Relaxed structures: Pt2Si3

In Pt2Si3, one Si atom in 18 (6-fold site) was replaced by Na or Rh. All runs used one cell of 30 atoms, in which the atoms and the lattice relaxed.

Pt2Si3 (P63/mmc), relaxed in HSEsol:
{"group": "P6_3/mmc", "cell": {"a": 3.877, "c": 11.921}, "sites": [["Pt", "4f", "1/3", "2/3", 0.1374], ["Si", "2b", 0, 0, 0.25], ["Si", "4f", "1/3", "2/3", 0.5647]]}

Na substituting for Si (6-fold site) in Pt2Si3 (P63/mmc), 1 in 18, relaxed in r2SCAN:
{"group": "P-62m", "cell": {"a": 6.777, "c": 12.129}, "sites": [["Na", "1b", 0, 0, 0.5], ["Pt", "6i", 0, 0.3284, 0.1121], ["Pt", "6i", 0, 0.6433, 0.3842], ["Si", "1a", 0, 0, 0], ["Si", "2c", "1/3", "2/3", 0], ["Si", "2d", "1/3", "2/3", 0.5], ["Si", "6i", 0, 0.3149, 0.313], ["Si", "6i", 0, 0.66, 0.1858]]}

Na substituting for Si (6-fold site) in Pt2Si3 (P63/mmc), 1 in 18, relaxed in PBEsol:
{"group": "P-62m", "cell": {"a": 6.764, "c": 12.09}, "sites": [["Na", "1b", 0, 0, 0.5], ["Pt", "6i", 0, 0.3278, 0.1117], ["Pt", "6i", 0, 0.642, 0.3847], ["Si", "1a", 0, 0, 0], ["Si", "2c", "1/3", "2/3", 0], ["Si", "2d", "1/3", "2/3", 0.5], ["Si", "6i", 0, 0.3134, 0.3138], ["Si", "6i", 0, 0.6591, 0.1851]]}

Na substituting for Si (6-fold site) in Pt2Si3 (P63/mmc), 1 in 18, relaxed in HSE06:
{"group": "P-62m", "cell": {"a": 6.756, "c": 12.111}, "sites": [["Na", "1b", 0, 0, 0.5], ["Pt", "6i", 0, 0.3285, 0.1117], ["Pt", "6i", 0, 0.6424, 0.3842], ["Si", "1a", 0, 0, 0], ["Si", "2c", "1/3", "2/3", 0], ["Si", "2d", "1/3", "2/3", 0.5], ["Si", "6i", 0, 0.314, 0.3127], ["Si", "6i", 0, 0.6599, 0.1857]]}

Na substituting for Si (6-fold site) in Pt2Si3 (P63/mmc), 1 in 18, relaxed in HSEsol:
{"group": "P-62m", "cell": {"a": 6.72, "c": 12.034}, "sites": [["Na", "1a", 0, 0, 0], ["Pt", "6i", 0, 0.3575, 0.1155], ["Pt", "6i", 0, 0.6717, 0.3884], ["Si", "1b", 0, 0, 0.5], ["Si", "2c", "1/3", "2/3", 0], ["Si", "2d", "1/3", "2/3", 0.5], ["Si", "6i", 0, 0.3403, 0.3144], ["Si", "6i", 0, 0.6861, 0.187]]}

Rh substituting for Si (6-fold site) in Pt2Si3 (P63/mmc), 1 in 18, relaxed in r2SCAN:
{"group": "P-62m", "cell": {"a": 6.771, "c": 12.032}, "sites": [["Pt", "6i", 0, 0.3413, 0.115], ["Pt", "6i", 0, 0.6696, 0.3872], ["Rh", "1a", 0, 0, 0], ["Si", "1b", 0, 0, 0.5], ["Si", "2c", "1/3", "2/3", 0], ["Si", "2d", "1/3", "2/3", 0.5], ["Si", "6i", 0, 0.3371, 0.3155], ["Si", "6i", 0, 0.6727, 0.1841]]}

Rh substituting for Si (6-fold site) in Pt2Si3 (P63/mmc), 1 in 18, relaxed in PBEsol:
{"group": "P-62m", "cell": {"a": 6.763, "c": 11.976}, "sites": [["Pt", "6i", 0, 0.3296, 0.1127], ["Pt", "6i", 0, 0.6569, 0.3856], ["Rh", "1b", 0, 0, 0.5], ["Si", "1a", 0, 0, 0], ["Si", "2c", "1/3", "2/3", 0], ["Si", "2d", "1/3", "2/3", 0.5], ["Si", "6i", 0, 0.325, 0.3178], ["Si", "6i", 0, 0.6619, 0.1842]]}

Rh substituting for Si (6-fold site) in Pt2Si3 (P63/mmc), 1 in 18, relaxed in HSE06:
{"group": "P-62m", "cell": {"a": 6.752, "c": 11.998}, "sites": [["Pt", "6i", 0, 0.3415, 0.1148], ["Pt", "6i", 0, 0.6696, 0.3873], ["Rh", "1a", 0, 0, 0], ["Si", "1b", 0, 0, 0.5], ["Si", "2c", "1/3", "2/3", 0], ["Si", "2d", "1/3", "2/3", 0.5], ["Si", "6i", 0, 0.3371, 0.3157], ["Si", "6i", 0, 0.6728, 0.1838]]}

Rh substituting for Si (6-fold site) in Pt2Si3 (P63/mmc), 1 in 18, relaxed in HSEsol:
{"group": "P-62m", "cell": {"a": 6.714, "c": 11.93}, "sites": [["Pt", "6i", 0, 0.3304, 0.1125], ["Pt", "6i", 0, 0.6586, 0.3855], ["Rh", "1b", 0, 0, 0.5], ["Si", "1a", 0, 0, 0], ["Si", "2c", "1/3", "2/3", 0], ["Si", "2d", "1/3", "2/3", 0.5], ["Si", "6i", 0, 0.3271, 0.3162], ["Si", "6i", 0, 0.6629, 0.1843]]}
